Crystal record: Cu2SnTe3 (Cmc21)

This crystal was built from Ag2SnTe3 (Cmc21) by replacing Ag by Cu.

How was it computed?
VASP relaxed the cell in r2SCAN, with PBE PAW potentials (Cu, Sn_d, Te), a 500 eV cutoff, Gaussian smearing of 0.1 eV. A copy was also relaxed with PBEsol (VASP) and the machine-learned potential PET-MAD-S 1.6.

Computing times, on virtual CPUs of a shared AMD EPYC server
Method | k-points | One run
r2SCAN (VASP) | 5×5×4 | not given
r2SCAN (GPAW) | 5×5×4 | 18 min on 8 CPUs
PBEsol (VASP) | 5×5×4 | not given
PET-MAD-S 1.6 | n/a | under 1 s on 1 CPU
One run is the wall time to compute the 12-atom cell from scratch, at fixed geometry with those k-points, plus any analysis of its bands, orbitals and charges, which differs between methods.

The density of states is a broadened average over interpolated bands, and can be 20% or more from the value at the Fermi level itself.

Where are the atoms?
data_Cu2SnTe3
_symmetry_space_group_name_H-M 'Cmc21'
_symmetry_Int_Tables_number 36
_cell_length_a 12.945
_cell_length_b 7.454
_cell_length_c 7.146
_cell_angle_alpha 90
_cell_angle_beta 90
_cell_angle_gamma 90
loop_
_atom_site_label
_atom_site_fract_x
_atom_site_fract_y
_atom_site_fract_z
Cu1 0.1703 0.1631 0.0018
Sn1 0 0.6782 0.0163
Te1 0 0.3061 0.1138
Te2 0.3208 0.3447 0.1411

What is known of its stability?
At 0 K, PET-MAD-S 1.6 finds no imaginary vibration at the zone centre.

What does the calculation predict?
Property | r2SCAN | PBEsol | PET-MAD-S 1.6
Formation energy (eV/atom) | −0.163 | −0.082 | −0.168
Volume per atom (Å³) | 28.73 | 28.04 | 28.82
Bulk modulus (GPa) | n/a | n/a | 49
Density of states within 0.4 eV of E_F (states/eV per atom) | 0.24 | 0.33 | n/a

It has no band gap in r2SCAN, and the states at the Fermi level are mainly Te p and Cu d.

What has been measured?
A sample of this composition has been made, with a cell that fits F-43m (Alzahrani et al., 2020).